Computed properties of Hf3Nb3B4 (Amm2)

Hf3Nb3B4 was built from Nb3B2 (P4/mbm) by replacing 50% of the Nb by Hf in an ordered pattern.

Structure relaxed by r2SCAN in our DFT code. Relaxed separately: the hybrid HSE06 (our DFT code), PBEsol (VASP) and the machine-learned potential PET-OMat-S.

Computing times, on virtual CPUs of a shared AMD EPYC server
Method | k-points | One run
r2SCAN (our DFT code) | 5×5×9 | 93 s on 1 CPU
r2SCAN (VASP) | 5×5×9 | not given
PBEsol (VASP) | 5×5×9 | not given
SCAN (VASP) | 5×5×9 | not given
mBEEF (VASP) | 5×5×9 | not given
HSE06 (our DFT code) | 5×5×9 | 83 s on 6 CPUs
HISS (our DFT code) | 5×5×9 | 73 s on 6 CPUs
PET-OMat-S | n/a | under 1 s on 1 CPU
One run is the wall time to compute the 10-atom cell from scratch, at fixed geometry with those k-points, plus any analysis of its bands, orbitals and charges, which differs between methods.

HSE06 tends to make a metal's bands too wide and its moments too large, so a GGA is often nearer to measurement. The density of states is a broadened average over interpolated bands, and can be 20% or more from the value at the Fermi level itself.

Method | Formation energy (eV/atom) | Volume per atom (Å³) | Bulk modulus (GPa) | Density of states within 0.4 eV of E_F (states/eV per atom)
r2SCAN | −0.609 | 13.56 | n/a | 0.59
HSE06 | −0.613 | 13.53 | n/a | 0.48
PBEsol | −0.613 | 13.24 | n/a | 0.60
PET-OMat-S | −0.548 | 13.68 | 194 | n/a

It has no band gap in r2SCAN, and the states at the Fermi level are mainly Nb d and Hf d. It has none in HSE06 or HISS either.

At 0 K, PET-OMat-S finds no imaginary vibration in a supercell of 20 atoms. Its r2SCAN energy of mixing from Nb3B2 and Hf3B2 in the P4/mbm structure is −10 meV/atom.

The crystal is orthorhombic (Amm2). Its primitive cell in POSCAR format:
Hf3Nb3B4
1.0
6.3531 0.0086 0
0.0086 6.3531 0
0 0 3.3598
B Nb Hf
4 3 3
Direct
0.4019 0.8952 0
0.6048 0.0981 0
0.1017 0.3983 0
0.8946 0.6054 0
0.9923 0.9968 0
0.5032 0.5077 0
0.6837 0.8163 0.5
0.1815 0.6832 0.5
0.8168 0.3185 0.5
0.3196 0.1804 0.5